Relaxed structures: TiTaRuAl

In TiTaRuAl, every Ru atom was replaced by Mo or Rh. Each began in the structure of TiTaRuAl, and the atoms and the lattice relaxed within its symmetry.

TiTaRuAl (P4mm), relaxed in PBEsol (our DFT code):
{"group": "P4mm", "cell": {"a": 2.939, "c": 7.238}, "sites": [["Al", "1a", 0, 0, 0.5048], ["Ru", "1a", 0, 0, 0.987], ["Ta", "1b", 0.5, 0.5, 0.2326], ["Ti", "1b", 0.5, 0.5, 0.7756]]}

TiTaRhAl (P4mm), relaxed in r2SCAN (our DFT code):
{"group": "P4mm", "cell": {"a": 2.857, "c": 7.728}, "sites": [["Al", "1a", 0, 0, 0.5033], ["Rh", "1a", 0, 0, 0.9896], ["Ta", "1b", 0.5, 0.5, 0.2389], ["Ti", "1b", 0.5, 0.5, 0.7682]]}

TiTaRhAl (P4mm), relaxed in PBE (SIESTA):
{"group": "P4mm", "cell": {"a": 2.879, "c": 7.766}, "sites": [["Al", "1a", 0, 0, 0.5031], ["Rh", "1a", 0, 0, 0.99], ["Ta", "1b", 0.5, 0.5, 0.2395], ["Ti", "1b", 0.5, 0.5, 0.7675]]}
